Crystal record: Rh2AuZn3 (Cmmm)

Rh2AuZn3 was derived from Rh2AgZn3 (Cmmm) by replacing Ag by Au.

Our DFT code relaxed the cell in r2SCAN, with our DFT code's soft PAW datasets, plane waves to 500 eV, Gaussian smearing of 0.1 eV. That geometry also served for RPA@r2SCAN (VASP). A copy was also relaxed with the hybrid HSE06 (our DFT code) and PBEsol (our DFT code).

Computing times, on virtual CPUs of a shared AMD EPYC server
Method | k-points | One run
r2SCAN (our DFT code) | 10×10×13 | 91 s on 1 CPU
PBEsol (our DFT code) | 10×10×13 | 63 s on 1 CPU
revTPSS (VASP) | 10×10×13 | not given
HSE06 (our DFT code) | 8×8×11 | 86 s on 8 CPUs
RPA@r2SCAN (VASP) | n/a | not given
PBEsol+DMFT (w2dynamics) | 12×8×8 | not given
One run is the wall time to compute the 6-atom cell from scratch, at fixed geometry with those k-points, plus any analysis of its bands, orbitals and charges, which differs between methods. The RPA's time for a cell covers about twenty starts of its program, on the primitive cell and several k-meshes, which count as one run. DMFT's k-points and times are for primitive cells, which can have fewer atoms, and one run covers its bands and all the iterations of its loop.

The RPA's numerical error is about 5 meV per atom in a crystal with a clear gap and 15 in one without, or at times three times that, so it doesn't resolve smaller differences. HSE06 tends to make a metal's bands too wide and its moments too large, so a GGA is often nearer to measurement. The density of states is a broadened average over interpolated bands, and can be 20% or more from the value at the Fermi level itself.

Property | Method and value
Formation energy (eV/atom) | r2SCAN gives −0.433, HSE06 gives −0.524, PBEsol gives −0.389, RPA@r2SCAN gives −0.433
Volume per atom (Å³) | r2SCAN gives 13.94, HSE06 gives 14.07, PBEsol gives 13.74
Bulk modulus (GPa) | PBEsol gives 183
Density of states at E_F (states/eV per atom) | r2SCAN gives 0.19, HSE06 gives 0.14, PBEsol gives 0.20
Shear modulus (GPa) | PBEsol gives 71
Debye temperature from elasticity (K) | PBEsol gives 339
Highest phonon at Γ (cm⁻¹) | r2SCAN gives 223, HSE06 gives 221, PBEsol gives 229

It has no band gap in r2SCAN. It has none in HSE06 either. The machine-learned potential SevenNet-l3i5 disagrees on the shear modulus, giving 33 GPa. Dynamical mean-field theory (PBEsol+DMFT in w2dynamics; U = 4.5 eV and J = 0.67 eV on Rh d) describes the paramagnet at 600 K. Such results depend on U and J. The paramagnet is a Fermi liquid. It has a mass enhancement of 1.1 and no large unscreened d moment.

At 0 K, r2SCAN finds no imaginary vibration at the zone centre.

The crystal is orthorhombic, Cmmm (No. 65), with a = 4.201 Å, b = 12.628 Å, c = 3.154 Å. Its sites are Zn 2c (0, 1/2, 1/2), 4j (0, 0.1761, 1/2); Rh 4i (0, 0.3384, 0); Au 2a (0, 0, 0).